Relaxed structures: NbSTe

Hydrostatic pressure was applied to NbSTe. The atoms and the lattice relaxed at each pressure.

NbSTe (Cm), at 1.5 GPa, relaxed in r2SCAN+rVV10:
{"group": "Cm", "cell": {"a": 26.562, "b": 3.489, "c": 6.037, "beta": 100.53}, "sites": [["Nb", "2a", 0.1167, 0, 0.8133], ["Nb", "2a", 0.1178, 0.5, 0.2689], ["Nb", "2a", 0.3812, 0.5, 0.1879], ["Nb", "2a", 0.3837, 0, 0.7279], ["S", "2a", 0.0611, 0.5, 0.9038], ["S", "2a", 0.3226, 0, 0.9919], ["S", "2a", 0.4347, 0.5, 0.5794], ["S", "2a", 0.4411, 0, 0.0979], ["Te", "2a", 0.0478, 0, 0.403], ["Te", "2a", 0.1872, 0, 0.5193], ["Te", "2a", 0.1955, 0.5, 0.0231], ["Te", "2a", 0.3105, 0.5, 0.4837]]}

NbSTe (Cm), at 1.5 GPa, relaxed in rVV10:
{"group": "Cm", "cell": {"a": 26.687, "b": 3.522, "c": 6.106, "beta": 100.17}, "sites": [["Nb", "2a", 0.1165, 0, 0.8143], ["Nb", "2a", 0.1179, 0.5, 0.2695], ["Nb", "2a", 0.3812, 0.5, 0.1871], ["Nb", "2a", 0.384, 0, 0.7265], ["S", "2a", 0.0605, 0.5, 0.9063], ["S", "2a", 0.3223, 0, 0.992], ["S", "2a", 0.435, 0.5, 0.5774], ["S", "2a", 0.4417, 0, 0.0949], ["Te", "2a", 0.0467, 0, 0.4055], ["Te", "2a", 0.1878, 0, 0.5191], ["Te", "2a", 0.1967, 0.5, 0.023], ["Te", "2a", 0.3098, 0.5, 0.4842]]}

NbSTe (Cm), at 3 GPa, relaxed in r2SCAN+rVV10:
{"group": "Cm", "cell": {"a": 26.071, "b": 3.471, "c": 6.003, "beta": 100.48}, "sites": [["Nb", "2a", 0.1166, 0, 0.8145], ["Nb", "2a", 0.118, 0.5, 0.2692], ["Nb", "2a", 0.381, 0.5, 0.1868], ["Nb", "2a", 0.3838, 0, 0.727], ["S", "2a", 0.0596, 0.5, 0.9041], ["S", "2a", 0.3212, 0, 0.9903], ["S", "2a", 0.4358, 0.5, 0.5791], ["S", "2a", 0.4422, 0, 0.0976], ["Te", "2a", 0.0468, 0, 0.4039], ["Te", "2a", 0.1885, 0, 0.5204], ["Te", "2a", 0.1971, 0.5, 0.0238], ["Te", "2a", 0.3095, 0.5, 0.4833]]}

NbSTe (Cm), at 3 GPa, relaxed in rVV10:
{"group": "Cm", "cell": {"a": 26.248, "b": 3.501, "c": 6.068, "beta": 100.17}, "sites": [["Nb", "2a", 0.116, 0.5, 0.2751], ["Nb", "2a", 0.1189, 0, 0.8143], ["Nb", "2a", 0.382, 0, 0.7294], ["Nb", "2a", 0.3837, 0.5, 0.184], ["S", "2a", 0.0573, 0.5, 0.9059], ["S", "2a", 0.0639, 0, 0.4229], ["S", "2a", 0.1789, 0.5, 0.0103], ["S", "2a", 0.441, 0, 0.0931], ["Te", "2a", 0.1912, 0, 0.5173], ["Te", "2a", 0.302, 0, 0.9756], ["Te", "2a", 0.3111, 0.5, 0.4787], ["Te", "2a", 0.4542, 0.5, 0.5934]]}

NbSTe (Cm), at 6 GPa, relaxed in r2SCAN+rVV10:
{"group": "Cm", "cell": {"a": 25.431, "b": 3.434, "c": 5.943, "beta": 100.44}, "sites": [["Nb", "2a", 0.1164, 0, 0.8166], ["Nb", "2a", 0.1181, 0.5, 0.2705], ["Nb", "2a", 0.3808, 0.5, 0.1849], ["Nb", "2a", 0.3839, 0, 0.7249], ["S", "2a", 0.0575, 0.5, 0.9052], ["S", "2a", 0.3193, 0, 0.987], ["S", "2a", 0.4375, 0.5, 0.5779], ["S", "2a", 0.4437, 0, 0.0963], ["Te", "2a", 0.0454, 0, 0.406], ["Te", "2a", 0.1902, 0, 0.5231], ["Te", "2a", 0.1991, 0.5, 0.0259], ["Te", "2a", 0.308, 0.5, 0.4816]]}

NbSTe (Cm), at 6 GPa, relaxed in rVV10:
{"group": "Cm", "cell": {"a": 25.7, "b": 3.459, "c": 6.001, "beta": 100.43}, "sites": [["Nb", "2a", 0.1161, 0, 0.8158], ["Nb", "2a", 0.1181, 0.5, 0.2701], ["Nb", "2a", 0.381, 0.5, 0.1865], ["Nb", "2a", 0.3842, 0, 0.7243], ["S", "2a", 0.0568, 0.5, 0.905], ["S", "2a", 0.3194, 0, 0.9871], ["S", "2a", 0.4379, 0.5, 0.5797], ["S", "2a", 0.444, 0, 0.0957], ["Te", "2a", 0.0446, 0, 0.4048], ["Te", "2a", 0.1906, 0, 0.5239], ["Te", "2a", 0.1998, 0.5, 0.0258], ["Te", "2a", 0.3075, 0.5, 0.4813]]}
